Relaxed structures: AlB2N3

Hydrostatic pressure was applied to AlB2N3. The atoms and the lattice relaxed at each pressure.

AlB2N3 (Cm), unstable to distortion according to a learned potential, relaxed in r2SCAN+rVV10 (VASP):
{"group": "Cm", "cell": {"a": 12.988, "b": 2.627, "c": 7.397, "beta": 119.94}, "sites": [["Al", "2a", 0.0138, 0, 0.9536], ["Al", "2a", 0.4354, 0, 0.2581], ["B", "2a", 0.0484, 0, 0.651], ["B", "2a", 0.1586, 0.5, 0.3328], ["B", "2a", 0.2221, 0.5, 0.9551], ["B", "2a", 0.318, 0, 0.6293], ["N", "2a", 0.0423, 0.5, 0.141], ["N", "2a", 0.0921, 0.5, 0.7856], ["N", "2a", 0.212, 0, 0.4251], ["N", "2a", 0.2776, 0, 0.0357], ["N", "2a", 0.3671, 0.5, 0.726], ["N", "2a", 0.4793, 0.5, 0.4401]]}

AlB2N3 (Cm), at 1.5 GPa, relaxed in r2SCAN+rVV10 (VASP):
{"group": "Cm", "cell": {"a": 12.755, "b": 2.624, "c": 7.362, "beta": 119.23}, "sites": [["Al", "2a", 0.0655, 0.5, 0.7422], ["Al", "2a", 0.4849, 0.5, 0.0459], ["B", "2a", 0.182, 0.5, 0.368], ["B", "2a", 0.2782, 0, 0.0471], ["B", "2a", 0.3396, 0, 0.6666], ["B", "2a", 0.4525, 0.5, 0.3514], ["N", "2a", 0.0227, 0, 0.5611], ["N", "2a", 0.1336, 0, 0.2703], ["N", "2a", 0.2234, 0.5, 0.9646], ["N", "2a", 0.2865, 0.5, 0.5735], ["N", "2a", 0.4083, 0, 0.2175], ["N", "2a", 0.456, 0, 0.8585]]}

AlB2N3 (Cm), at 1.5 GPa, relaxed in rev-vdW-DF2 (VASP):
{"group": "Cm", "cell": {"a": 12.719, "b": 2.635, "c": 7.4, "beta": 118.95}, "sites": [["Al", "2a", 0.0663, 0.5, 0.7413], ["Al", "2a", 0.4853, 0.5, 0.0455], ["B", "2a", 0.1824, 0.5, 0.3676], ["B", "2a", 0.2784, 0, 0.0481], ["B", "2a", 0.3388, 0, 0.6665], ["B", "2a", 0.4517, 0.5, 0.3516], ["N", "2a", 0.0232, 0, 0.5604], ["N", "2a", 0.1345, 0, 0.27], ["N", "2a", 0.2241, 0.5, 0.9645], ["N", "2a", 0.2861, 0.5, 0.5733], ["N", "2a", 0.4074, 0, 0.2201], ["N", "2a", 0.4552, 0, 0.8578]]}

AlB2N3 (Cm), at 3 GPa, relaxed in r2SCAN+rVV10 (VASP):
{"group": "Cm", "cell": {"a": 12.53, "b": 2.62, "c": 7.328, "beta": 118.55}, "sites": [["Al", "2a", 0.0664, 0.5, 0.7424], ["Al", "2a", 0.4835, 0.5, 0.0453], ["B", "2a", 0.1821, 0.5, 0.3655], ["B", "2a", 0.2784, 0, 0.0493], ["B", "2a", 0.3379, 0, 0.6659], ["B", "2a", 0.4533, 0.5, 0.3537], ["N", "2a", 0.0248, 0, 0.5622], ["N", "2a", 0.1343, 0, 0.2668], ["N", "2a", 0.2245, 0.5, 0.9648], ["N", "2a", 0.2851, 0.5, 0.5721], ["N", "2a", 0.4085, 0, 0.2207], ["N", "2a", 0.4544, 0, 0.8578]]}

AlB2N3 (Cm), at 3 GPa, relaxed in rev-vdW-DF2 (VASP):
{"group": "Cm", "cell": {"a": 12.473, "b": 2.631, "c": 7.362, "beta": 118.21}, "sites": [["Al", "2a", 0.0165, 0, 0.9554], ["Al", "2a", 0.4325, 0, 0.2584], ["B", "2a", 0.0473, 0, 0.6457], ["B", "2a", 0.163, 0.5, 0.3345], ["B", "2a", 0.2214, 0.5, 0.949], ["B", "2a", 0.3176, 0, 0.6353], ["N", "2a", 0.0466, 0.5, 0.1431], ["N", "2a", 0.0923, 0.5, 0.7763], ["N", "2a", 0.2155, 0, 0.4285], ["N", "2a", 0.2746, 0, 0.0349], ["N", "2a", 0.3649, 0.5, 0.7339], ["N", "2a", 0.4743, 0.5, 0.4383]]}

AlB2N3 (Cm), at 4.5 GPa, relaxed in r2SCAN+rVV10 (VASP):
{"group": "Cm", "cell": {"a": 12.309, "b": 2.617, "c": 7.296, "beta": 117.88}, "sites": [["Al", "2a", 0.0676, 0.5, 0.7425], ["Al", "2a", 0.4819, 0.5, 0.0445], ["B", "2a", 0.1821, 0.5, 0.3629], ["B", "2a", 0.2785, 0, 0.0519], ["B", "2a", 0.3362, 0, 0.6651], ["B", "2a", 0.4541, 0.5, 0.3561], ["N", "2a", 0.0272, 0, 0.5633], ["N", "2a", 0.1349, 0, 0.2634], ["N", "2a", 0.2258, 0.5, 0.9652], ["N", "2a", 0.2835, 0.5, 0.5706], ["N", "2a", 0.4087, 0, 0.2241], ["N", "2a", 0.4528, 0, 0.857]]}

AlB2N3 (Cm), at 4.5 GPa, relaxed in rev-vdW-DF2 (VASP):
{"group": "Cm", "cell": {"a": 12.244, "b": 2.628, "c": 7.327, "beta": 117.53}, "sites": [["Al", "2a", 0.0688, 0.5, 0.7423], ["Al", "2a", 0.4813, 0.5, 0.0434], ["B", "2a", 0.1822, 0.5, 0.3614], ["B", "2a", 0.2787, 0, 0.0542], ["B", "2a", 0.3352, 0, 0.664], ["B", "2a", 0.4537, 0.5, 0.3572], ["N", "2a", 0.0285, 0, 0.5634], ["N", "2a", 0.1355, 0, 0.262], ["N", "2a", 0.2269, 0.5, 0.966], ["N", "2a", 0.283, 0.5, 0.5692], ["N", "2a", 0.408, 0, 0.2276], ["N", "2a", 0.4516, 0, 0.8559]]}
